Relaxed structures: WMo3Te8

One point defect at a time was put into WMo3Te8: Te vacancy (site 1 of 4); Te vacancy (site 2 of 4); Mo-on-Te antisite (site 4 of 4). The perfect cell has 36 atoms. Its lattice was held, and the atoms relaxed.

A neutral Te vacancy (site 1 of 4) in WMo3Te8 (P-6m2), 36-atom cell, spin-polarized, relaxed in rVV10:
{"group": "P31m", "cell": {"a": 6.232, "c": 28.466}, "sites": [["Mo", "1a", 0, 0, 0.4957], ["Mo", "2b", "1/3", "2/3", 0.4965], ["Mo", "3c", 0, 0.3332, 0.2484], ["Mo", "3c", 0, 0.4286, 0.748], ["Te", "1a", 0, 0, 0.1843], ["Te", "1a", 0, 0, 0.3125], ["Te", "1a", 0, 0, 0.7479], ["Te", "2b", "1/3", "2/3", 0.1844], ["Te", "2b", "1/3", "2/3", 0.3124], ["Te", "2b", "1/3", "2/3", 0.6766], ["Te", "2b", "1/3", "2/3", 0.8193], ["Te", "3c", 0, 0.3312, 0.5603], ["Te", "3c", 0, 0.3314, 0.9359], ["Te", "3c", 0, 0.3341, 0.0644], ["Te", "3c", 0, 0.3342, 0.4322], ["W", "1a", 0, 0, 0.0005], ["W", "2b", "1/3", "2/3", 0.9999]]}

A neutral Te vacancy (site 2 of 4) in WMo3Te8 (P-6m2), 36-atom cell, spin-polarized, relaxed in rVV10:
{"group": "P-6", "cell": {"a": 6.232, "c": 28.466}, "sites": [["Mo", "2g", 0, 0, 0.2473], ["Mo", "2h", "1/3", "2/3", 0.2481], ["Mo", "2i", "2/3", "1/3", 0.2481], ["Mo", "3j", 0, 0.6669, 0], ["Te", "1b", 0, 0, 0.5], ["Te", "2g", 0, 0, 0.0641], ["Te", "2h", "1/3", "2/3", 0.064], ["Te", "2h", "1/3", "2/3", 0.4286], ["Te", "2i", "2/3", "1/3", 0.064], ["Te", "2i", "2/3", "1/3", 0.4286], ["Te", "6l", 0, 0.6688, 0.3119], ["Te", "6l", 0.3342, 0.3342, 0.1838], ["W", "3k", 0.4282, 0.4281, 0.5]]}

A neutral Mo-on-Te antisite (site 4 of 4) in WMo3Te8 (P-6m2), 36-atom cell, relaxed in rVV10:
{"group": "P31m", "cell": {"a": 6.232, "c": 28.466}, "sites": [["Mo", "1a", 0, 0, 0.2504], ["Mo", "1a", 0, 0, 0.5574], ["Mo", "1a", 0, 0, 0.7494], ["Mo", "2b", "1/3", "2/3", 0.25], ["Mo", "2b", "1/3", "2/3", 0.7486], ["Mo", "3c", 0, 0.6845, 0.5038], ["Te", "1a", 0, 0, 0.0638], ["Te", "1a", 0, 0, 0.434], ["Te", "1a", 0, 0, 0.9351], ["Te", "2b", "1/3", "2/3", 0.0638], ["Te", "2b", "1/3", "2/3", 0.4381], ["Te", "2b", "1/3", "2/3", 0.5672], ["Te", "2b", "1/3", "2/3", 0.9352], ["Te", "3c", 0, 0.6656, 0.3143], ["Te", "3c", 0, 0.6657, 0.813], ["Te", "3c", 0, 0.6672, 0.1861], ["Te", "3c", 0, 0.6694, 0.6847], ["W", "3c", 0, 0.6668, 0.9994]]}
